Relaxed structures: HfSTe

In a sheet of HfSTe, one Hf atom in 12 (12-fold site) was replaced by Ti, Sn or Lu. All runs used one cell of 36 atoms, in which the atoms and the in-plane lattice relaxed.

A sheet of HfSTe, relaxed in r2SCAN (our DFT code):
36
Lattice="11.3371 6.5789 0 -11.3371 6.5789 0 0 0 16.8251" pbc="T T F"
Te -9.448 7.666 6.533
Te -5.669 7.666 6.533
Te -1.89 7.666 6.533
Te 1.89 7.666 6.533
Te 5.669 7.666 6.533
Te 9.448 7.666 6.533
S -7.558 4.403 7.091
S -3.779 4.403 7.091
S 0 4.403 7.091
S 3.779 4.403 7.091
S 7.558 4.403 7.091
S 0 10.982 7.091
Hf 0 0 8.413
Hf -5.669 3.289 8.413
Hf -1.89 3.289 8.413
Hf 1.89 3.289 8.413
Hf 5.669 3.289 8.413
Hf -7.558 6.579 8.413
Hf -3.779 6.579 8.413
Hf 0 6.579 8.413
Hf 3.779 6.579 8.413
Hf 7.558 6.579 8.413
Hf -1.89 9.868 8.413
Hf 1.89 9.868 8.413
S 0 2.176 9.734
S -7.558 8.754 9.734
S -3.779 8.754 9.734
S 0 8.754 9.734
S 3.779 8.754 9.734
S 7.558 8.754 9.734
Te -9.448 5.492 10.292
Te -5.669 5.492 10.292
Te -1.89 5.492 10.292
Te 1.89 5.492 10.292
Te 5.669 5.492 10.292
Te 9.448 5.492 10.292

A sheet of HfSTe, relaxed in PBEsol (our DFT code):
36
Lattice="11.1039 6.4594 0 -11.1039 6.4594 0 0 0 16.8251" pbc="T T F"
Te -9.253 7.531 6.519
Te -5.552 7.531 6.519
Te -1.851 7.531 6.519
Te 1.851 7.531 6.519
Te 5.552 7.531 6.519
Te 9.253 7.531 6.519
S -7.403 4.322 7.064
S -3.701 4.322 7.064
S 0 4.322 7.064
S 3.701 4.322 7.064
S 7.403 4.322 7.064
S 0 10.781 7.064
Hf 0 0 8.413
Hf -5.552 3.23 8.413
Hf -1.851 3.23 8.413
Hf 1.851 3.23 8.413
Hf 5.552 3.23 8.413
Hf -7.403 6.459 8.413
Hf -3.701 6.459 8.413
Hf 0 6.459 8.413
Hf 3.701 6.459 8.413
Hf 7.403 6.459 8.413
Hf -1.851 9.689 8.413
Hf 1.851 9.689 8.413
S 0 2.137 9.762
S -7.403 8.597 9.762
S -3.701 8.597 9.762
S 0 8.597 9.762
S 3.701 8.597 9.762
S 7.403 8.597 9.762
Te -9.253 5.388 10.306
Te -5.552 5.388 10.306
Te -1.851 5.388 10.306
Te 1.851 5.388 10.306
Te 5.552 5.388 10.306
Te 9.253 5.388 10.306

A sheet of HfSTe, relaxed in r2SCAN+D3(BJ)-ATM (our DFT code):
36
Lattice="11.2879 6.5533 0 -11.2879 6.5533 0 0 0 16.8251" pbc="T T F"
Te -9.407 7.638 6.531
Te -5.644 7.638 6.531
Te -1.881 7.638 6.531
Te 1.881 7.638 6.531
Te 5.644 7.638 6.531
Te 9.407 7.638 6.531
S -7.525 4.387 7.085
S -3.763 4.387 7.085
S 0 4.387 7.085
S 3.763 4.387 7.085
S 7.525 4.387 7.085
S 0 10.94 7.085
Hf 0 0 8.413
Hf -5.644 3.277 8.413
Hf -1.881 3.277 8.413
Hf 1.881 3.277 8.413
Hf 5.644 3.277 8.413
Hf -7.525 6.553 8.413
Hf -3.763 6.553 8.413
Hf 0 6.553 8.413
Hf 3.763 6.553 8.413
Hf 7.525 6.553 8.413
Hf -1.881 9.83 8.413
Hf 1.881 9.83 8.413
S 0 2.167 9.74
S -7.525 8.72 9.74
S -3.763 8.72 9.74
S 0 8.72 9.74
S 3.763 8.72 9.74
S 7.525 8.72 9.74
Te -9.407 5.469 10.295
Te -5.644 5.469 10.295
Te -1.881 5.469 10.295
Te 1.881 5.469 10.295
Te 5.644 5.469 10.295
Te 9.407 5.469 10.295

A sheet of HfSTe, relaxed in HISS (our DFT code):
36
Lattice="11.522 6.5853 0 -11.522 6.5853 0 0 0 16.8251" pbc="T T F"
Te -9.602 7.664 6.576
Te -5.761 7.664 6.576
Te -1.92 7.664 6.576
Te 1.92 7.664 6.576
Te 5.761 7.664 6.576
Te 9.602 7.664 6.576
S -7.681 4.403 7.111
S -3.841 4.403 7.111
S 0 4.403 7.111
S 3.841 4.403 7.111
S 7.681 4.403 7.111
S 0 10.988 7.111
Hf 0 0 8.413
Hf -5.761 3.293 8.413
Hf -1.92 3.293 8.413
Hf 1.92 3.293 8.413
Hf 5.761 3.293 8.413
Hf -7.681 6.585 8.413
Hf -3.841 6.585 8.413
Hf 0 6.585 8.413
Hf 3.841 6.585 8.413
Hf 7.681 6.585 8.413
Hf -1.92 9.878 8.413
Hf 1.92 9.878 8.413
S 0 2.183 9.714
S -7.681 8.768 9.714
S -3.841 8.768 9.714
S 0 8.768 9.714
S 3.841 8.768 9.714
S 7.681 8.768 9.714
Te -9.602 5.507 10.249
Te -5.761 5.507 10.249
Te -1.92 5.507 10.249
Te 1.92 5.507 10.249
Te 5.761 5.507 10.249
Te 9.602 5.507 10.249

A sheet of HfSTe, relaxed in HSE06 (VASP):
36
Lattice="11.2543 6.5229 0 -11.2543 6.5229 0 0 0 16.8251" pbc="T T F"
Te -9.379 7.601 6.531
Te -5.627 7.601 6.531
Te -1.876 7.601 6.531
Te 1.876 7.601 6.531
Te 5.627 7.601 6.531
Te 9.379 7.601 6.531
S -7.503 4.363 7.087
S -3.751 4.363 7.087
S 0 4.363 7.087
S 3.751 4.363 7.087
S 7.503 4.363 7.087
S 0 10.886 7.087
Hf 0 0 8.413
Hf -5.627 3.261 8.413
Hf -1.876 3.261 8.413
Hf 1.876 3.261 8.413
Hf 5.627 3.261 8.413
Hf -7.503 6.523 8.413
Hf -3.751 6.523 8.413
Hf 0 6.523 8.413
Hf 3.751 6.523 8.413
Hf 7.503 6.523 8.413
Hf -1.876 9.784 8.413
Hf 1.876 9.784 8.413
S 0 2.16 9.738
S -7.503 8.683 9.738
S -3.751 8.683 9.738
S 0 8.683 9.738
S 3.751 8.683 9.738
S 7.503 8.683 9.738
Te -9.379 5.445 10.295
Te -5.627 5.445 10.295
Te -1.876 5.445 10.295
Te 1.876 5.445 10.295
Te 5.627 5.445 10.295
Te 9.379 5.445 10.295

Ti substituting for Hf (12-fold site) in a sheet of HfSTe, 1 in 12, relaxed in r2SCAN (our DFT code):
36
Lattice="11.2836 6.5597 0 -11.2836 6.5597 0 0 0 16.8251" pbc="T T F"
Te -5.656 7.644 6.529
Te 5.656 7.644 6.529
Te -1.881 7.652 6.531
Te 1.881 7.652 6.531
Te -9.458 7.61 6.56
Te 9.458 7.61 6.56
S -7.525 4.394 7.082
S -3.756 4.388 7.089
S 0 4.386 7.087
S 3.756 4.388 7.089
S 7.525 4.394 7.082
S 0 11.016 7.12
Ti 0 0 8.413
Hf -5.642 3.28 8.413
Hf -1.869 3.258 8.416
Hf 1.869 3.258 8.416
Hf 5.642 3.28 8.413
Hf -7.549 6.56 8.413
Hf -3.767 6.56 8.413
Hf 0 6.56 8.413
Hf 3.767 6.56 8.413
Hf 7.549 6.56 8.413
Hf -1.869 9.861 8.409
Hf 1.869 9.861 8.409
S 0 2.104 9.705
S -7.525 8.725 9.743
S -3.756 8.732 9.736
S 0 8.733 9.738
S 3.756 8.732 9.736
S 7.525 8.725 9.743
Te -9.458 5.509 10.265
Te -5.656 5.476 10.296
Te -1.881 5.468 10.294
Te 1.881 5.468 10.294
Te 5.656 5.476 10.296
Te 9.458 5.509 10.265

Ti substituting for Hf (12-fold site) in a sheet of HfSTe, 1 in 12, relaxed in PBEsol (our DFT code):
36
Lattice="10.8998 6.4547 0 -10.8998 6.4547 0 0 0 16.8251" pbc="T T F"
Te -1.758 1.04 6.523
Te 1.758 1.04 6.523
Te -5.466 7.531 6.495
Te -1.818 7.542 6.497
Te 1.818 7.542 6.497
Te 5.466 7.531 6.495
S -7.27 4.333 7.047
S 0 4.328 7.048
S 7.27 4.333 7.047
S -3.629 4.328 7.051
S 3.629 4.328 7.051
S 0 10.855 7.091
Ti 0 0 8.413
Hf -5.45 3.227 8.413
Hf -1.806 3.205 8.41
Hf 1.806 3.205 8.41
Hf 5.45 3.227 8.413
Hf -7.294 6.455 8.413
Hf -3.64 6.455 8.413
Hf 0 6.455 8.413
Hf 3.64 6.455 8.413
Hf 7.294 6.455 8.413
Hf -1.806 9.704 8.415
Hf 1.806 9.704 8.415
S 0 2.054 9.734
S -7.27 8.576 9.778
S -3.629 8.581 9.774
S 0 8.582 9.777
S 3.629 8.581 9.774
S 7.27 8.576 9.778
Te -9.141 5.415 10.302
Te -5.466 5.379 10.33
Te -1.818 5.367 10.328
Te 1.818 5.367 10.328
Te 5.466 5.379 10.33
Te 9.141 5.415 10.302

Ti substituting for Hf (12-fold site) in a sheet of HfSTe, 1 in 12, relaxed in r2SCAN+D3(BJ)-ATM (our DFT code):
36
Lattice="11.2322 6.5329 0 -11.2322 6.5329 0 0 0 16.8251" pbc="T T F"
Te -5.631 7.614 6.527
Te -1.873 7.623 6.528
Te 1.873 7.623 6.528
Te 5.631 7.614 6.527
Te -9.416 7.58 6.557
Te 9.416 7.58 6.557
S -7.491 4.377 7.076
S -3.739 4.37 7.082
S 0 4.369 7.079
S 3.739 4.37 7.082
S 7.491 4.377 7.076
S 0 10.973 7.115
Ti 0 0 8.413
Hf -1.861 3.246 8.415
Hf 1.861 3.246 8.415
Hf -5.616 3.266 8.413
Hf 5.616 3.266 8.413
Hf -7.517 6.533 8.413
Hf -3.751 6.533 8.413
Hf 0 6.533 8.413
Hf 3.751 6.533 8.413
Hf 7.517 6.533 8.413
Hf -1.861 9.82 8.41
Hf 1.861 9.82 8.41
S 0 2.093 9.71
S -7.491 8.689 9.749
S -3.739 8.695 9.743
S 0 8.696 9.746
S 3.739 8.695 9.743
S 7.491 8.689 9.749
Te -1.873 5.443 10.297
Te 1.873 5.443 10.297
Te -9.416 5.485 10.268
Te -5.631 5.452 10.298
Te 5.631 5.452 10.298
Te 9.416 5.485 10.268

Ti substituting for Hf (12-fold site) in a sheet of HfSTe, 1 in 12, relaxed in HISS (our DFT code):
36
Lattice="11.5038 6.562 0 -11.5038 6.562 0 0 0 16.8251" pbc="T T F"
Te -9.651 7.59 6.619
Te -5.763 7.634 6.575
Te -1.917 7.642 6.575
Te 1.917 7.642 6.575
Te 5.763 7.634 6.575
Te 9.651 7.59 6.619
S -7.668 4.386 7.104
S -3.825 4.381 7.11
S 0 4.378 7.115
S 3.825 4.381 7.11
S 7.668 4.386 7.104
S 0 11.031 7.145
Ti 0 0 8.413
Hf -5.752 3.281 8.413
Hf -1.909 3.263 8.423
Hf 1.909 3.263 8.423
Hf 5.752 3.281 8.413
Hf -7.692 6.562 8.413
Hf -3.841 6.562 8.413
Hf 0 6.562 8.413
Hf 3.841 6.562 8.413
Hf 7.692 6.562 8.413
Hf -1.909 9.861 8.402
Hf 1.909 9.861 8.402
S 0 2.093 9.68
S -7.668 8.738 9.722
S -3.825 8.743 9.715
S 0 8.746 9.71
S 3.825 8.743 9.715
S 7.668 8.738 9.722
Te -9.651 5.534 10.206
Te 9.651 5.534 10.206
Te -5.763 5.49 10.25
Te -1.917 5.482 10.25
Te 1.917 5.482 10.25
Te 5.763 5.49 10.25

Ti substituting for Hf (12-fold site) in a sheet of HfSTe, 1 in 12, relaxed in HSE06 (our DFT code):
36
Lattice="11.2538 6.5254 0 -11.2538 6.5254 0 0 0 16.8251" pbc="T T F"
Te -5.641 7.601 6.522
Te -1.876 7.61 6.524
Te 1.876 7.61 6.524
Te 5.641 7.601 6.522
Te -9.442 7.561 6.559
Te 9.442 7.561 6.559
S -7.505 4.366 7.074
S -3.745 4.358 7.081
S 0 4.357 7.079
S 3.745 4.358 7.081
S 7.505 4.366 7.074
S 0 10.963 7.117
Ti 0 0 8.413
Hf -1.864 3.239 8.414
Hf 1.864 3.239 8.414
Hf -5.627 3.263 8.413
Hf 5.627 3.263 8.413
Hf -7.521 6.525 8.413
Hf -3.753 6.525 8.413
Hf 0 6.525 8.413
Hf 3.753 6.525 8.413
Hf 7.521 6.525 8.413
Hf -1.864 9.812 8.411
Hf 1.864 9.812 8.411
S 0 2.088 9.708
S -3.745 8.693 9.744
S 0 8.694 9.746
S 3.745 8.693 9.744
S -7.505 8.684 9.751
S 7.505 8.684 9.751
Te -5.641 5.449 10.304
Te -1.876 5.44 10.301
Te 1.876 5.44 10.301
Te 5.641 5.449 10.304
Te -9.442 5.49 10.266
Te 9.442 5.49 10.266

Sn substituting for Hf (12-fold site) in a sheet of HfSTe, 1 in 12, relaxed in r2SCAN (our DFT code):
36
Lattice="11.3674 6.6411 0 -11.3674 6.6411 0 0 0 16.8251" pbc="T T F"
Te -1.9 7.708 6.526
Te 1.9 7.708 6.526
Te -5.66 7.755 6.529
Te 5.66 7.755 6.529
Te -9.401 7.763 6.564
Te 9.401 7.763 6.564
S 0 10.963 7.043
S -7.565 4.454 7.091
S -3.794 4.458 7.113
S 0 4.457 7.105
S 3.794 4.458 7.113
S 7.565 4.454 7.091
Sn 0 0 8.413
Hf -5.684 3.321 8.413
Hf -1.886 3.331 8.448
Hf 1.886 3.331 8.448
Hf 5.684 3.321 8.413
Hf -7.525 6.641 8.413
Hf -3.777 6.641 8.413
Hf 0 6.641 8.413
Hf 3.777 6.641 8.413
Hf 7.525 6.641 8.413
Hf -1.886 9.951 8.377
Hf 1.886 9.951 8.377
S -7.565 8.828 9.734
S -3.794 8.825 9.712
S 0 8.825 9.72
S 3.794 8.825 9.712
S 7.565 8.828 9.734
S 0 2.319 9.782
Te -9.401 5.519 10.261
Te -5.66 5.527 10.296
Te 5.66 5.527 10.296
Te 9.401 5.519 10.261
Te -1.9 5.574 10.299
Te 1.9 5.574 10.299

Sn substituting for Hf (12-fold site) in a sheet of HfSTe, 1 in 12, relaxed in PBEsol (our DFT code):
36
Lattice="11.14 6.5307 0 -11.14 6.5307 0 0 0 16.8251" pbc="T T F"
Te -5.532 7.636 6.512
Te -1.859 7.583 6.51
Te 1.859 7.583 6.51
Te 5.532 7.636 6.512
Te -9.185 7.642 6.552
Te 9.185 7.642 6.552
S 0 10.762 7.021
S -7.414 4.381 7.067
S -3.723 4.385 7.085
S 0 4.383 7.078
S 3.723 4.385 7.085
S 7.414 4.381 7.067
Sn 0 0 8.413
Hf -5.57 3.265 8.413
Hf -1.855 3.279 8.442
Hf 1.855 3.279 8.442
Hf 5.57 3.265 8.413
Hf -7.358 6.531 8.413
Hf -3.693 6.531 8.413
Hf 0 6.531 8.413
Hf 3.693 6.531 8.413
Hf 7.358 6.531 8.413
Hf -1.855 9.783 8.383
Hf 1.855 9.783 8.383
S -3.723 8.676 9.74
S 0 8.679 9.747
S 3.723 8.676 9.74
S 0 2.299 9.804
S -7.414 8.681 9.758
S 7.414 8.681 9.758
Te -9.185 5.42 10.273
Te -5.532 5.425 10.313
Te 5.532 5.425 10.313
Te 9.185 5.42 10.273
Te -1.859 5.479 10.315
Te 1.859 5.479 10.315

Sn substituting for Hf (12-fold site) in a sheet of HfSTe, 1 in 12, relaxed in r2SCAN+D3(BJ)-ATM (our DFT code):
36
Lattice="11.3217 6.6143 0 -11.3217 6.6143 0 0 0 16.8251" pbc="T T F"
Te -5.637 7.725 6.526
Te -1.893 7.678 6.524
Te 1.893 7.678 6.524
Te 5.637 7.725 6.526
Te -9.364 7.732 6.561
Te 9.364 7.732 6.561
S 0 10.921 7.038
S -7.535 4.436 7.086
S -3.778 4.439 7.107
S 0 4.438 7.1
S 3.778 4.439 7.107
S 7.535 4.436 7.086
Sn 0 0 8.413
Hf -5.661 3.307 8.413
Hf -1.879 3.317 8.447
Hf 1.879 3.317 8.447
Hf 5.661 3.307 8.413
Hf -7.495 6.614 8.413
Hf -3.762 6.614 8.413
Hf 0 6.614 8.413
Hf 3.762 6.614 8.413
Hf 7.495 6.614 8.413
Hf -1.879 9.911 8.378
Hf 1.879 9.911 8.378
S -7.535 8.792 9.74
S -3.778 8.79 9.718
S 0 8.791 9.726
S 3.778 8.79 9.718
S 7.535 8.792 9.74
S 0 2.307 9.787
Te -9.364 5.497 10.264
Te -5.637 5.504 10.299
Te 5.637 5.504 10.299
Te 9.364 5.497 10.264
Te -1.893 5.551 10.301
Te 1.893 5.551 10.301

Sn substituting for Hf (12-fold site) in a sheet of HfSTe, 1 in 12, relaxed in HISS (our DFT code):
36
Lattice="11.5024 6.6113 0 -11.5024 6.6113 0 0 0 16.8251" pbc="T T F"
Te -1.923 7.652 6.547
Te 1.923 7.652 6.547
Te -9.578 7.691 6.622
Te -5.75 7.707 6.554
Te 5.75 7.707 6.554
Te 9.578 7.691 6.622
S 0 10.948 7.029
S -7.647 4.427 7.1
S -3.823 4.417 7.138
S 0 4.412 7.148
S 3.823 4.417 7.138
S 7.647 4.427 7.1
Hf -1.906 9.911 8.343
Hf 1.906 9.911 8.343
Sn 0 0 8.413
Hf -5.751 3.306 8.413
Hf 5.751 3.306 8.413
Hf -7.592 6.611 8.413
Hf -3.809 6.611 8.413
Hf 0 6.611 8.413
Hf 3.809 6.611 8.413
Hf 7.592 6.611 8.413
Hf -1.906 3.312 8.482
Hf 1.906 3.312 8.482
S -7.647 8.796 9.725
S -3.823 8.805 9.687
S 0 8.811 9.677
S 3.823 8.805 9.687
S 7.647 8.796 9.725
S 0 2.275 9.796
Te -9.578 5.532 10.203
Te 9.578 5.532 10.203
Te -5.75 5.516 10.271
Te 5.75 5.516 10.271
Te -1.923 5.57 10.278
Te 1.923 5.57 10.278

Sn substituting for Hf (12-fold site) in a sheet of HfSTe, 1 in 12, relaxed in HSE06 (VASP):
36
Lattice="11.2815 6.5993 0 -11.2815 6.5993 0 0 0 16.8251" pbc="T T F"
Te -5.613 7.708 6.528
Te -1.886 7.659 6.527
Te 1.886 7.659 6.527
Te 5.613 7.708 6.528
Te -9.317 7.721 6.562
Te 9.317 7.721 6.562
S 0 10.881 7.039
S -7.507 4.426 7.088
S -3.767 4.431 7.11
S 0 4.43 7.099
S 3.767 4.431 7.11
S 7.507 4.426 7.088
Sn 0 0 8.413
Hf -5.641 3.3 8.413
Hf -1.871 3.309 8.446
Hf 1.871 3.309 8.446
Hf 5.641 3.3 8.413
Hf -7.472 6.599 8.413
Hf -3.751 6.599 8.413
Hf 0 6.599 8.413
Hf 3.751 6.599 8.413
Hf 7.472 6.599 8.413
Hf -1.871 9.889 8.379
Hf 1.871 9.889 8.379
S -7.507 8.772 9.737
S -3.767 8.767 9.715
S 0 8.768 9.726
S 3.767 8.767 9.715
S 7.507 8.772 9.737
S 0 2.318 9.786
Te -9.317 5.478 10.263
Te -5.613 5.49 10.297
Te -1.886 5.54 10.298
Te 1.886 5.54 10.298
Te 5.613 5.49 10.297
Te 9.317 5.478 10.263

Lu substituting for Hf (12-fold site) in a sheet of HfSTe, 1 in 12, relaxed in r2SCAN (our DFT code):
36
Lattice="11.3011 6.6477 0 -11.3011 6.6477 0 0 0 16.8251" pbc="T T F"
Te -1.94 1.149 6.5
Te 1.94 1.149 6.5
Te -1.884 7.737 6.538
Te 1.884 7.737 6.538
Te -5.64 7.75 6.535
Te 5.64 7.75 6.535
S -7.536 4.459 7.102
S -3.781 4.467 7.102
S 0 4.474 7.082
S 3.781 4.467 7.102
S 7.536 4.459 7.102
S 0 11.007 7.07
Lu 0 0 8.413
Hf -5.651 3.324 8.413
Hf -1.867 3.315 8.403
Hf 1.867 3.315 8.403
Hf 5.651 3.324 8.413
Hf -7.539 6.648 8.413
Hf -3.762 6.648 8.413
Hf 0 6.648 8.413
Hf 3.762 6.648 8.413
Hf 7.539 6.648 8.413
Hf -1.867 9.98 8.422
Hf 1.867 9.98 8.422
S -7.536 8.837 9.723
S -3.781 8.828 9.723
S 0 8.822 9.743
S 3.781 8.828 9.723
S 7.536 8.837 9.723
S 0 2.289 9.755
Te -5.64 5.545 10.29
Te 5.64 5.545 10.29
Te -1.884 5.559 10.288
Te 1.884 5.559 10.288
Te -1.94 12.147 10.325
Te 1.94 12.147 10.325

Lu substituting for Hf (12-fold site) in a sheet of HfSTe, 1 in 12, relaxed in PBEsol (our DFT code):
36
Lattice="11.0629 6.5305 0 -11.0629 6.5305 0 0 0 16.8251" pbc="T T F"
Te -1.895 1.129 6.487
Te 1.895 1.129 6.487
Te -5.52 7.62 6.521
Te -1.843 7.607 6.523
Te 1.843 7.607 6.523
Te 5.52 7.62 6.521
S 0 10.816 7.043
S -7.377 4.38 7.075
S -3.7 4.388 7.074
S 0 4.394 7.056
S 3.7 4.388 7.074
S 7.377 4.38 7.075
Lu 0 0 8.413
Hf -5.531 3.265 8.413
Hf -1.83 3.258 8.402
Hf 1.83 3.258 8.402
Hf 5.531 3.265 8.413
Hf -7.373 6.531 8.413
Hf -3.679 6.531 8.413
Hf 0 6.531 8.413
Hf 3.679 6.531 8.413
Hf 7.373 6.531 8.413
Hf -1.83 9.803 8.423
Hf 1.83 9.803 8.423
S 0 2.245 9.782
S -7.377 8.681 9.75
S -3.7 8.673 9.751
S 0 8.667 9.769
S 3.7 8.673 9.751
S 7.377 8.681 9.75
Te -5.52 5.441 10.304
Te 5.52 5.441 10.304
Te -1.843 5.455 10.302
Te 1.843 5.455 10.302
Te -1.895 11.932 10.338
Te 1.895 11.932 10.338

Lu substituting for Hf (12-fold site) in a sheet of HfSTe, 1 in 12, relaxed in r2SCAN+D3(BJ)-ATM (our DFT code):
36
Lattice="11.2555 6.6202 0 -11.2555 6.6202 0 0 0 16.8251" pbc="T T F"
Te -1.932 1.144 6.497
Te 1.932 1.144 6.497
Te -5.617 7.719 6.532
Te -1.876 7.705 6.535
Te 1.876 7.705 6.535
Te 5.617 7.719 6.532
S -7.505 4.44 7.096
S -3.765 4.448 7.096
S 3.765 4.448 7.096
S 7.505 4.44 7.096
S 0 4.454 7.077
S 0 10.962 7.064
Lu 0 0 8.413
Hf -5.628 3.31 8.413
Hf -1.86 3.302 8.404
Hf 1.86 3.302 8.404
Hf 5.628 3.31 8.413
Hf -7.509 6.62 8.413
Hf -3.748 6.62 8.413
Hf 0 6.62 8.413
Hf 3.748 6.62 8.413
Hf 7.509 6.62 8.413
Hf -1.86 9.939 8.422
Hf 1.86 9.939 8.422
S -7.505 8.801 9.73
S -3.765 8.793 9.729
S 0 8.786 9.749
S 3.765 8.793 9.729
S 7.505 8.801 9.73
S 0 2.278 9.761
Te -5.617 5.521 10.293
Te -1.876 5.535 10.29
Te 1.876 5.535 10.29
Te 5.617 5.521 10.293
Te -1.932 12.097 10.328
Te 1.932 12.097 10.328

Lu substituting for Hf (12-fold site) in a sheet of HfSTe, 1 in 12, relaxed in HSE06 (our DFT code):
36
Lattice="11.265 6.6353 0 -11.265 6.6353 0 0 0 16.8251" pbc="T T F"
Te -1.941 1.152 6.494
Te 1.941 1.152 6.494
Te -5.62 7.738 6.531
Te -1.877 7.724 6.533
Te 1.877 7.724 6.533
Te 5.62 7.738 6.531
S -7.511 4.45 7.095
S -3.77 4.46 7.094
S 0 4.467 7.073
S 3.77 4.46 7.094
S 7.511 4.45 7.095
S 0 10.978 7.062
Lu 0 0 8.413
Hf -5.633 3.318 8.413
Hf -1.862 3.312 8.402
Hf 1.862 3.312 8.402
Hf 5.633 3.318 8.413
Hf -7.513 6.635 8.413
Hf -3.75 6.635 8.413
Hf 0 6.635 8.413
Hf 3.75 6.635 8.413
Hf 7.513 6.635 8.413
Hf -1.862 9.959 8.423
Hf 1.862 9.959 8.423
S -7.511 8.82 9.73
S -3.77 8.81 9.731
S 3.77 8.81 9.731
S 7.511 8.82 9.73
S 0 2.292 9.763
S 0 8.803 9.752
Te -5.62 5.533 10.294
Te -1.877 5.547 10.292
Te 1.877 5.547 10.292
Te 5.62 5.533 10.294
Te -1.941 12.118 10.331
Te 1.941 12.118 10.331
